Relaxed structures: La2Zn2GeSn

In La2Zn2GeSn, a fraction x of the Sn atoms was replaced by In. Every composition used one cell of 12 atoms with 2 of these sites, and the atoms and the lattice relaxed.

La2Zn2GeSn (Amm2), relaxed in PBEsol:
{"group": "Amm2", "cell": {"a": 8.671, "b": 4.366, "c": 7.569}, "sites": [["Ge", "2a", 0, 0, 0.6665], ["La", "4c", 0.2424, 0, 0.0001], ["Sn", "2b", 0.5, 0, 0.3334], ["Zn", "2a", 0, 0, 0.3334], ["Zn", "2b", 0.5, 0, 0.6665]]}

La2Zn2GeSn (Amm2), relaxed in r2SCAN:
{"group": "Amm2", "cell": {"a": 8.917, "b": 4.39, "c": 7.608}, "sites": [["Ge", "2a", 0, 0, 0.6665], ["La", "4c", 0.2425, 0, 0], ["Sn", "2b", 0.5, 0, 0.3334], ["Zn", "2a", 0, 0, 0.3333], ["Zn", "2b", 0.5, 0, 0.6667]]}

La2Zn2GeSn (Amm2), relaxed in HSE06:
{"group": "Amm2", "cell": {"a": 8.85, "b": 4.411, "c": 7.647}, "sites": [["Ge", "2a", 0, 0, 0.6665], ["La", "4c", 0.243, 0, 0.0001], ["Sn", "2b", 0.5, 0, 0.3334], ["Zn", "2a", 0, 0, 0.3334], ["Zn", "2b", 0.5, 0, 0.6666]]}

La2Zn2GeSn (Amm2), relaxed in HSE12s:
{"group": "Amm2", "cell": {"a": 8.858, "b": 4.422, "c": 7.667}, "sites": [["Ge", "2a", 0, 0, 0.6665], ["La", "4c", 0.243, 0, 0.0001], ["Sn", "2b", 0.5, 0, 0.3334], ["Zn", "2a", 0, 0, 0.3334], ["Zn", "2b", 0.5, 0, 0.6665]]}

La4Zn4Ge2InSn (Imm2), relaxed in r2SCAN:
{"group": "Imm2", "cell": {"a": 4.399, "b": 17.79, "c": 7.654}, "sites": [["Ge", "4d", 0, 0.2511, 0.6668], ["In", "2b", 0, 0.5, 0.3321], ["La", "4d", 0, 0.1277, 0.0014], ["La", "4d", 0, 0.3716, 0.9992], ["Sn", "2a", 0, 0, 0.3348], ["Zn", "2a", 0, 0, 0.6681], ["Zn", "2b", 0, 0.5, 0.6633], ["Zn", "4d", 0, 0.2527, 0.3333]]}

La4Zn4Ge2InSn (Imm2), relaxed in HSE06:
{"group": "Imm2", "cell": {"a": 4.432, "b": 17.576, "c": 7.713}, "sites": [["Ge", "4d", 0, 0.2516, 0.3333], ["In", "2b", 0, 0.5, 0.668], ["La", "4d", 0, 0.1273, 0.9976], ["La", "4d", 0, 0.3715, 0.0017], ["Sn", "2a", 0, 0, 0.6649], ["Zn", "2a", 0, 0, 0.332], ["Zn", "2b", 0, 0.5, 0.3365], ["Zn", "4d", 0, 0.2547, 0.6668]]}

La4Zn4Ge2InSn (Imm2), relaxed in HSE12s:
{"group": "Imm2", "cell": {"a": 4.445, "b": 17.562, "c": 7.738}, "sites": [["Ge", "4d", 0, 0.2513, 0.6667], ["In", "2b", 0, 0.5, 0.3322], ["La", "4d", 0, 0.1275, 0.0026], ["La", "4d", 0, 0.3716, 0.9982], ["Sn", "2a", 0, 0, 0.3349], ["Zn", "2a", 0, 0, 0.668], ["Zn", "2b", 0, 0.5, 0.6635], ["Zn", "4d", 0, 0.2539, 0.3333]]}

La2Zn2GeIn (Amm2), relaxed in PBEsol:
{"group": "Amm2", "cell": {"a": 7.83, "b": 4.558, "c": 7.901}, "sites": [["Ge", "2a", 0, 0, 0.6665], ["In", "2b", 0.5, 0, 0.3333], ["La", "4c", 0.2454, 0, 0], ["Zn", "2a", 0, 0, 0.3336], ["Zn", "2b", 0.5, 0, 0.6665]]}

La2Zn2GeIn (Amm2), relaxed in HSE06:
{"group": "Amm2", "cell": {"a": 8.076, "b": 4.593, "c": 7.973}, "sites": [["Ge", "2a", 0, 0, 0.6664], ["In", "2b", 0.5, 0, 0.3333], ["La", "4c", 0.2461, 0, 0.0002], ["Zn", "2a", 0, 0, 0.3336], ["Zn", "2b", 0.5, 0, 0.6664]]}

La2Zn2GeIn (Amm2), relaxed in HSE12s:
{"group": "Amm2", "cell": {"a": 8.109, "b": 4.601, "c": 7.987}, "sites": [["Ge", "2a", 0, 0, 0.6664], ["In", "2b", 0.5, 0, 0.3333], ["La", "4c", 0.2459, 0, 0.0002], ["Zn", "2a", 0, 0, 0.3336], ["Zn", "2b", 0.5, 0, 0.6664]]}
